Crystal record: La2Pd2GaAs (P-6m2)

La2Pd2GaAs was modelled from La2Pd2GeAs (P-6m2) by replacing Ge by Ga.

How was it computed?
Our DFT code relaxed the cell in r2SCAN, with our DFT code's soft PAW datasets, plane waves to 500 eV, Gaussian smearing of 0.1 eV. A copy was also relaxed with PBEsol (our DFT code).

Computing times, on virtual CPUs of a shared AMD EPYC server
Method | k-points | One run
r2SCAN (our DFT code) | 10×10×5 | 54 s on 1 CPU
PBEsol (our DFT code) | 10×10×5 | 30 s on 1 CPU
LAK (VASP) | 10×10×5 | not given
HSE06 (our DFT code) | 8×8×4 | 1.7 min on 4 CPUs
One run is the wall time to compute the 6-atom cell from scratch, at fixed geometry with those k-points, plus any analysis of its bands, orbitals and charges, which differs between methods.

The plasma energy is the unscreened one, from the bands' slopes on the Fermi surface, which was sampled on a fine grid of its own, and not on the k-mesh. It is not the plasmon's energy, which is shifted by transitions between bands. Among metals that have been measured, Drude fits to optical data mostly come within 10% of such values for simple and noble metals. They are up to about 40% lower for transition metals and their compounds, and lower still for strongly correlated ones. The mean over directions is a root mean square. The product ρλ of resistivity and mean free path follows from the Fermi surface alone, which was sampled on a fine grid of its own, and not on the k-mesh. It assumes one mean free path λ for all electrons, and gives neither ρ nor λ by itself. The smaller it is, the less resistivity a thin film's or wire's surfaces add. As a guide to real films it is rough: among metals that have been measured, fits to resistivity against thickness match it for some, and are larger for most, at times tenfold. The mean over directions is a harmonic one.

Where are the atoms?
data_La2Pd2GaAs
_symmetry_space_group_name_H-M 'P-6m2'
_symmetry_Int_Tables_number 187
_cell_length_a 4.391
_cell_length_b 4.391
_cell_length_c 8.258
_cell_angle_alpha 90
_cell_angle_beta 90
_cell_angle_gamma 120
loop_
_atom_site_label
_atom_site_fract_x
_atom_site_fract_y
_atom_site_fract_z
Ga1 0.3333 0.6667 0.5
As1 0.6667 0.3333 0
Pd1 0.3333 0.6667 0
Pd2 0.6667 0.3333 0.5
La1 0 0 0.2419

What does the calculation predict?
Property | Method and value
Formation energy (eV/atom) | r2SCAN gives −1.106, PBEsol gives −1.000
Volume per atom (Å³) | r2SCAN gives 22.98, PBEsol gives 22.11
Drude plasma energy (mean over directions), in eV | r2SCAN gives 3.43, PBEsol gives 3.35
Resistivity times mean free path, ρλ (mean over directions), in 10⁻¹⁶ Ω m² | r2SCAN gives 17.7, PBEsol gives 17.4

It has no band gap in r2SCAN. It has none in HSE06 either.

What is known of its stability?
At 0 K, PBEsol finds it unstable, with imaginary vibration at the zone centre (down to 30i cm⁻¹).